Relaxed structures: HfTi2SiO8

The amount of F in HfTi2SiO8 was varied, by putting it in place of one O atom (site 8 of 8) in cells of 24 and 12 atoms. In each cell the atoms and the lattice relaxed.

HfTi2SiO8 (Pm), relaxed in WC (SIESTA):
{"group": "Pm", "cell": {"a": 4.541, "b": 2.963, "c": 9.147, "beta": 90.85}, "sites": [["Hf", "1b", 0.9959, 0.5, 0.4896], ["O", "1a", 0.2088, 0, 0.5959], ["O", "1a", 0.2155, 0, 0.1082], ["O", "1a", 0.7715, 0, 0.3806], ["O", "1a", 0.8133, 0, 0.9132], ["O", "1b", 0.3029, 0.5, 0.8535], ["O", "1b", 0.3197, 0.5, 0.3317], ["O", "1b", 0.6829, 0.5, 0.1529], ["O", "1b", 0.6964, 0.5, 0.6618], ["Si", "1a", 0.4969, 0, 0.2426], ["Ti", "1a", 0.4985, 0, 0.7584], ["Ti", "1b", 0.9978, 0.5, 0.0116]]}

F substituting for O (site 8 of 8) in HfTi2SiO8 (Pm), 6.25% F, spin-polarized, relaxed in PBEsol (VASP):
24
Lattice="-4.5344 2.9586 -0.0629 4.5745 3.0206 0.0924 -0.1757 -3.0359 -9.1704" pbc="T T T"
O -1.043 -0.044 -8.383
O 3.537 0.018 -8.284
O 1.219 -1.483 -7.818
O 1.226 1.458 -7.773
Ti -2.432 -0.02 -7.051
Ti 2.205 -0.101 -6.906
O -1.491 1.408 -6.045
O 2.976 1.485 -5.995
O 0.781 2.98 -5.46
O 0.837 -0.073 -5.378
Hf 4.27 1.494 -4.547
Hf 0.009 1.463 -4.428
O -1.053 -0.006 -3.458
O -1.148 2.927 -3.484
F -3.238 1.149 -3.207
O 1.498 1.535 -2.991
Si 2.301 2.966 -2.129
Si -2.145 3.161 -2.096
O -1.514 1.531 -1.479
O -1.383 4.526 -1.373
O -3.543 2.967 -1.13
O 1.017 3.01 -0.979
Ti -0.017 1.505 -0.111
Ti 0.168 4.493 -0.01

F substituting for O (site 8 of 8) in HfTi2SiO8 (Pm), 6.25% F, spin-polarized, relaxed in WC (SIESTA):
24
Lattice="-4.5315 2.9729 -0.0672 4.5659 3.0265 0.0919 -0.1766 -3.0388 -9.1603" pbc="T T T"
O -1.043 -0.039 -8.376
O 3.53 0.018 -8.278
O 1.217 -1.485 -7.812
O 1.217 1.466 -7.764
Ti -2.432 -0.012 -7.05
Ti 2.197 -0.101 -6.901
O -1.483 1.422 -6.053
O 2.953 1.494 -5.981
O 0.777 3.02 -5.458
O 0.834 -0.089 -5.377
Hf 0.023 1.474 -4.456
Hf 4.239 1.5 -4.518
O -1.147 2.917 -3.485
O -1.042 0.022 -3.448
F -3.235 1.194 -3.193
O 1.509 1.547 -3.008
Si 2.299 2.977 -2.123
Si -2.152 3.158 -2.102
O -1.519 1.533 -1.457
O -1.383 4.535 -1.373
O -3.557 2.982 -1.139
O 1.006 3.012 -0.981
Ti -0.016 1.506 -0.111
Ti 0.163 4.504 -0.015

F substituting for O (site 8 of 8) in HfTi2SiO8 (Pm), 12.5% F, relaxed in PBEsol (VASP):
12
Lattice="0 -3.0133 0 -4.7032 0 -0.3278 -0.6642 0 -9.3101" pbc="T T T"
Ti -5.023 -1.507 -9.538
O -1.404 0 -8.517
O -3.731 -1.507 -8.237
Ti -2.842 0 -7.225
O -2.106 -1.507 -6.199
O -4.453 0 -6.003
Hf -0.633 -1.507 -4.725
F -3.947 -1.507 -3.682
O -1.623 0 -3.574
Si -1.973 0 -1.976
O -1.328 -1.507 -1.47
O -3.473 0 -1.335

F substituting for O (site 8 of 8) in HfTi2SiO8 (Pm), 12.5% F, relaxed in WC (SIESTA):
12
Lattice="0 -3.0074 0 -4.5698 0 -0.1186 -0.2381 0 -9.2115" pbc="T T T"
O -1.146 0 -8.46
O -3.442 -1.504 -7.93
Ti -2.438 0 -7.091
O -1.574 -1.504 -6.109
O -3.799 0 -5.541
Hf -0.252 -1.504 -4.625
O -1.232 0 -3.523
F -3.276 -1.504 -3.212
Si -2.138 0 -2.091
O -1.457 -1.504 -1.475
O -3.551 0 -1.183
Ti -4.424 -1.504 -0.135
